Trigonal Ga7AlSb8 from first principles

Ga7AlSb8 was built from Ga7AlN8 (P3m1; itself made from GaN by substitution) by replacing N by Sb.

How was it computed?
The geometry is from PBEsol (VASP, 520 eV cutoff) under symmetry constraints. Single-point runs followed with the hybrid HSE06@PBE (GPAW). Values from the machine-learned potential PET-OMAD-S follow a separate relaxation.

Computing times, on virtual CPUs of a shared server
Method | k-points | One run
PBEsol (VASP) | 7×7×1 | not given
TPSS (VASP) | 7×7×1 | not given
HSE06@PBE (GPAW) | 4×4×1 | 4.1 min on 8 CPUs
PET-OMAD-S | n/a | under 1 s on 1 CPU
One run is the wall time to compute the 16-atom cell from scratch, at fixed geometry with those k-points, plus any analysis of its bands, orbitals and charges, which differs between methods.

Where are the atoms?
data_Ga7AlSb8
_symmetry_space_group_name_H-M 'P3m1'
_symmetry_Int_Tables_number 156
_cell_length_a 4.315
_cell_length_b 4.315
_cell_length_c 28.427
_cell_angle_alpha 90
_cell_angle_beta 90
_cell_angle_gamma 120
loop_
_atom_site_label
_atom_site_fract_x
_atom_site_fract_y
_atom_site_fract_z
Sb1 0.3333 0.6667 0.219
Sb2 0 0 0.0943
Sb3 0.3333 0.6667 0.4685
Sb4 0 0 0.3438
Sb5 0.3333 0.6667 0.7181
Sb6 0 0 0.5933
Sb7 0.3333 0.6667 0.9693
Sb8 0 0 0.8429
Al1 0.3333 0.6667 0.875
Ga1 0.3333 0.6667 0.1256
Ga2 0 0 0.2503
Ga3 0.3333 0.6667 0.3751
Ga4 0 0 0.4999
Ga5 0.3333 0.6667 0.6246
Ga6 0 0 0.7494
Ga7 0 0 0.0009

What does the calculation predict?
Property | PBEsol | HSE06@PBE | PET-OMAD-S
Band gap (eV) | 0.06 | 0.71 | n/a
Formation energy (eV/atom) | −0.106 | n/a | −0.120
Volume per atom (Å³) | 28.64 | n/a | 28.58
Bulk modulus (GPa) | n/a | n/a | 48

The PBEsol gap is so narrow that the bands may be crossed or inverted.

What is known of its stability?
At 0 K, PET-OMAD-S finds no imaginary vibration in a supercell of 64 atoms.